Relaxed structures: B4N3P

In B4N3P, one B atom in 16 (next to 2 N) was replaced by Si or Zn. All runs used one cell of 32 atoms, in which the atoms and the lattice relaxed.

Si substituting for B (next to 2 N) in B4N3P (Cm), 1 in 16, relaxed in r2SCAN (VASP):
32
Lattice="-4.6113 -4.1405 0.0328 -3.7376 1.3788 -4.7269 0.8695 -5.5174 -4.7582" pbc="T T T"
B -2.756 -4.137 -9.279
B -5.278 -6.924 -8.274
N -3.677 -4.113 -8.009
B -3.236 -5.525 -7.285
B -3.244 -2.797 -7.205
N -1.711 -5.53 -6.897
N -6.315 -4.128 -6.85
N -6.306 -6.9 -6.837
B -1.443 -4.146 -5.976
B -6.056 -5.512 -5.937
B -6.016 -2.76 -5.937
P -4.211 -8.388 -5.714
P -4.211 -5.412 -5.719
P -4.159 -2.762 -5.59
Si -3.62 -6.897 -4.481
B -3.64 -4.141 -4.521
B -3.638 -1.38 -4.535
N -2.041 -4.146 -4.373
N -2.045 -1.378 -4.377
N -1.899 -6.898 -4.338
N -6.639 -2.756 -4.346
B -1.548 -5.493 -3.547
B -6.208 -4.142 -3.544
B -1.642 -2.761 -3.532
N -4.57 -4.153 -3.26
N -0.066 -2.759 -3.161
N -4.555 -1.397 -3.248
B -4.121 -5.466 -2.457
B -4.108 -2.769 -2.522
N -2.573 -2.761 -2.129
B -2.25 -1.379 -1.275
P -0.411 -1.374 -0.871

Si substituting for B (next to 2 N) in B4N3P (Cm), 1 in 16, relaxed in PBE (VASP):
32
Lattice="-4.628 -4.1474 0.0328 -3.7509 1.3807 -4.7408 0.8718 -5.5258 -4.7719" pbc="T T T"
B -2.761 -4.141 -9.302
B -5.295 -6.935 -8.3
N -3.688 -4.119 -8.034
B -3.246 -5.533 -7.311
B -3.255 -2.799 -7.231
N -6.33 -6.909 -6.856
N -1.718 -5.537 -6.914
N -6.339 -4.137 -6.87
B -6.085 -5.521 -5.953
B -1.456 -4.151 -5.992
B -6.043 -2.765 -5.954
P -4.231 -8.404 -5.737
P -4.23 -5.417 -5.742
P -4.176 -2.767 -5.608
Si -3.632 -6.908 -4.493
B -3.649 -4.15 -4.53
B -3.647 -1.383 -4.544
N -1.895 -6.909 -4.356
N -2.049 -4.153 -4.385
N -6.662 -2.76 -4.358
N -2.053 -1.381 -4.388
B -1.553 -5.503 -3.558
B -6.229 -4.148 -3.553
B -1.65 -2.766 -3.54
N -4.586 -4.16 -3.271
N -4.569 -1.399 -3.258
N -0.074 -2.763 -3.165
B -4.136 -5.477 -2.47
B -4.12 -2.774 -2.533
N -2.584 -2.767 -2.131
B -2.262 -1.382 -1.272
P -0.411 -1.376 -0.875
